Relaxed structures: Ba2FeNbO6

In Ba2FeNbO6 at 7.5 GPa, every Fe atom was replaced by Al, Sc or Ru. Each began in the structure of Ba2FeNbO6, and the atoms and the lattice relaxed at 7.5 GPa within its symmetry.

Ba2FeNbO6 (P4/mmm), at 7.5 GPa, spin-polarized, relaxed in PBEsol (doubtful):
{"group": "P4/mmm", "cell": {"a": 3.948, "c": 7.895}, "sites": [["Ba", "2h", 0.5, 0.5, 0.2698], ["Fe", "1b", 0, 0, 0.5], ["Nb", "1a", 0, 0, 0], ["O", "2e", 0, 0.5, 0.5], ["O", "2f", 0, 0.5, 0], ["O", "2g", 0, 0, 0.2473]]}

Ba2AlNbO6 (P4/mmm), at 7.5 GPa, relaxed in r2SCAN:
{"group": "P4/mmm", "cell": {"a": 3.966, "c": 7.861}, "sites": [["Al", "1b", 0, 0, 0.5], ["Ba", "2h", 0.5, 0.5, 0.273], ["Nb", "1a", 0, 0, 0], ["O", "2e", 0, 0.5, 0.5], ["O", "2f", 0, 0.5, 0], ["O", "2g", 0, 0, 0.2487]]}

Ba2AlNbO6 (P4/mmm), at 7.5 GPa, relaxed in PBEsol:
{"group": "P4/mmm", "cell": {"a": 3.946, "c": 7.818}, "sites": [["Al", "1b", 0, 0, 0.5], ["Ba", "2h", 0.5, 0.5, 0.2731], ["Nb", "1a", 0, 0, 0], ["O", "2e", 0, 0.5, 0.5], ["O", "2f", 0, 0.5, 0], ["O", "2g", 0, 0, 0.2493]]}

Ba2ScNbO6 (P4/mmm), at 7.5 GPa, relaxed in r2SCAN:
{"group": "P4/mmm", "cell": {"a": 4.058, "c": 8.161}, "sites": [["Ba", "2h", 0.5, 0.5, 0.2692], ["Nb", "1a", 0, 0, 0], ["O", "2e", 0, 0.5, 0.5], ["O", "2f", 0, 0.5, 0], ["O", "2g", 0, 0, 0.2358], ["Sc", "1b", 0, 0, 0.5]]}

Ba2ScNbO6 (P4/mmm), at 7.5 GPa, relaxed in PBEsol:
{"group": "P4/mmm", "cell": {"a": 4.033, "c": 8.107}, "sites": [["Ba", "2h", 0.5, 0.5, 0.2697], ["Nb", "1a", 0, 0, 0], ["O", "2e", 0, 0.5, 0.5], ["O", "2f", 0, 0.5, 0], ["O", "2g", 0, 0, 0.2371], ["Sc", "1b", 0, 0, 0.5]]}

Ba2RuNbO6 (P4/mmm), at 7.5 GPa, spin-polarized, relaxed in r2SCAN:
{"group": "P4/mmm", "cell": {"a": 4.022, "c": 7.962}, "sites": [["Ba", "2h", 0.5, 0.5, 0.2658], ["Nb", "1a", 0, 0, 0], ["O", "2e", 0, 0.5, 0.5], ["O", "2f", 0, 0.5, 0], ["O", "2g", 0, 0, 0.2443], ["Ru", "1b", 0, 0, 0.5]]}

Ba2RuNbO6 (P4/mmm), at 7.5 GPa, spin-polarized, relaxed in PBEsol:
{"group": "P4/mmm", "cell": {"a": 3.994, "c": 7.89}, "sites": [["Ba", "2h", 0.5, 0.5, 0.2658], ["Nb", "1a", 0, 0, 0], ["O", "2e", 0, 0.5, 0.5], ["O", "2f", 0, 0.5, 0], ["O", "2g", 0, 0, 0.2461], ["Ru", "1b", 0, 0, 0.5]]}
